Relaxed structures: Al6As5Sb

One point defect at a time was put into Al6As5Sb: As-on-Al antisite (site 4 of 6); As vacancy (site 2 of 5). The perfect cell has 48 atoms. Its lattice was held, and the atoms relaxed.

A neutral As-on-Al antisite (site 4 of 6) in Al6As5Sb (P3m1), 48-atom cell, relaxed in r2SCAN:
{"group": "P3m1", "cell": {"a": 8.145, "c": 19.977}, "sites": [["Al", "1a", 0, 0, 0.9944], ["Al", "1b", "1/3", "2/3", 0.3422], ["Al", "1b", "1/3", "2/3", 0.8334], ["Al", "1c", "2/3", "1/3", 0.1558], ["Al", "1c", "2/3", "1/3", 0.6687], ["Al", "3d", 0.1668, 0.3336, 0.1567], ["Al", "3d", 0.1677, 0.3355, 0.67], ["Al", "3d", 0.3335, 0.1667, 0.8316], ["Al", "3d", 0.3359, 0.1679, 0.3413], ["Al", "3d", 0.5001, 0.0002, 0.9945], ["Al", "3d", 0.5008, 0.0016, 0.5049], ["As", "1a", 0, 0, 0.376], ["As", "1a", 0, 0, 0.5061], ["As", "1a", 0, 0, 0.8712], ["As", "1b", "1/3", "2/3", 0.7111], ["As", "1c", "2/3", "1/3", 0.0334], ["As", "1c", "2/3", "1/3", 0.5454], ["As", "3d", 0.1667, 0.3334, 0.0338], ["As", "3d", 0.1756, 0.3511, 0.5475], ["As", "3d", 0.3333, "1/6", 0.7084], ["As", "3d", 0.5, 0.0001, 0.3819], ["As", "3d", 0.5003, 0.0007, 0.8716], ["Sb", "1b", "1/3", "2/3", 0.2095], ["Sb", "3d", 0.3342, 0.1671, 0.2088]]}

A neutral As-on-Al antisite (site 4 of 6) in Al6As5Sb (P3m1), 48-atom cell, relaxed in PBEsol:
{"group": "P3m1", "cell": {"a": 8.137, "c": 19.95}, "sites": [["Al", "1a", 0, 0, 0.9943], ["Al", "1b", "1/3", "2/3", 0.3421], ["Al", "1b", "1/3", "2/3", 0.8334], ["Al", "1c", "2/3", "1/3", 0.1562], ["Al", "1c", "2/3", "1/3", 0.6687], ["Al", "3d", 0.1667, 0.3334, 0.1567], ["Al", "3d", 0.1677, 0.3354, 0.6698], ["Al", "3d", 0.3335, 0.1668, 0.8315], ["Al", "3d", 0.3356, 0.1678, 0.3416], ["Al", "3d", 0.5001, 0.0002, 0.9946], ["Al", "3d", 0.501, 0.0019, 0.5047], ["As", "1a", 0, 0, 0.3774], ["As", "1a", 0, 0, 0.5069], ["As", "1a", 0, 0, 0.871], ["As", "1b", "1/3", "2/3", 0.7108], ["As", "1c", "2/3", "1/3", 0.0336], ["As", "1c", "2/3", "1/3", 0.5453], ["As", "3d", 0.1667, 0.3333, 0.0337], ["As", "3d", 0.1752, 0.3503, 0.547], ["As", "3d", 0.3332, 0.1666, 0.7082], ["As", "3d", 0.5, 0, 0.3817], ["As", "3d", 0.5004, 0.0008, 0.8716], ["Sb", "1b", "1/3", "2/3", 0.2096], ["Sb", "3d", 0.3338, 0.1669, 0.2092]]}

A neutral As vacancy (site 2 of 5) in Al6As5Sb (P3m1), 48-atom cell, spin-polarized, relaxed in r2SCAN:
{"group": "P3m1", "cell": {"a": 8.145, "c": 19.977}, "sites": [["Al", "1a", 0, 0, 0.163], ["Al", "1a", 0, 0, 0.6674], ["Al", "1b", "1/3", "2/3", 0.4839], ["Al", "1b", "1/3", "2/3", 0.9946], ["Al", "1c", "2/3", "1/3", 0.343], ["Al", "1c", "2/3", "1/3", 0.8289], ["Al", "3d", 0.0015, 0.5008, 0.1585], ["Al", "3d", 0.0045, 0.5022, 0.6649], ["Al", "3d", 0.1667, 0.3335, 0.8308], ["Al", "3d", 0.1706, 0.3411, 0.349], ["Al", "3d", 0.3327, 0.1663, 0.9953], ["Al", "3d", 0.3358, 0.1679, 0.5061], ["As", "1a", 0, 0, 0.0375], ["As", "1a", 0, 0, 0.5445], ["As", "1b", "1/3", "2/3", 0.8712], ["As", "1c", "2/3", "1/3", 0.7035], ["As", "3d", 0.0007, 0.5004, 0.0351], ["As", "3d", 0.0095, 0.5047, 0.5406], ["As", "3d", 0.1668, 0.3336, 0.7073], ["As", "3d", 0.3338, 0.1669, 0.8711], ["As", "3d", 0.3348, 0.1674, 0.3834], ["Sb", "1c", "2/3", "1/3", 0.21], ["Sb", "3d", 0.1689, 0.3379, 0.2148]]}

A neutral As vacancy (site 2 of 5) in Al6As5Sb (P3m1), 48-atom cell, spin-polarized, relaxed in PBEsol:
{"group": "P3m1", "cell": {"a": 8.137, "c": 19.95}, "sites": [["Al", "1a", 0, 0, 0.1639], ["Al", "1a", 0, 0, 0.6664], ["Al", "1b", "1/3", "2/3", 0.4766], ["Al", "1b", "1/3", "2/3", 0.9941], ["Al", "1c", "2/3", "1/3", 0.3462], ["Al", "1c", "2/3", "1/3", 0.8272], ["Al", "3d", 0.0031, 0.5016, 0.1583], ["Al", "3d", 0.0059, 0.503, 0.6632], ["Al", "3d", 0.1668, 0.3335, 0.83], ["Al", "3d", 0.1783, 0.3565, 0.3548], ["Al", "3d", 0.3323, 0.1662, 0.9948], ["Al", "3d", 0.337, 0.1685, 0.5059], ["As", "1a", 0, 0, 0.0381], ["As", "1a", 0, 0, 0.5437], ["As", "1b", "1/3", "2/3", 0.8707], ["As", "1c", "2/3", "1/3", 0.7012], ["As", "3d", 0.0008, 0.5004, 0.035], ["As", "3d", 0.0137, 0.5069, 0.5387], ["As", "3d", 0.1668, 0.3337, 0.7066], ["As", "3d", 0.3324, 0.1662, 0.3831], ["As", "3d", 0.3342, 0.1671, 0.8705], ["Sb", "1c", "2/3", "1/3", 0.2119], ["Sb", "3d", 0.1693, 0.3387, 0.2184]]}
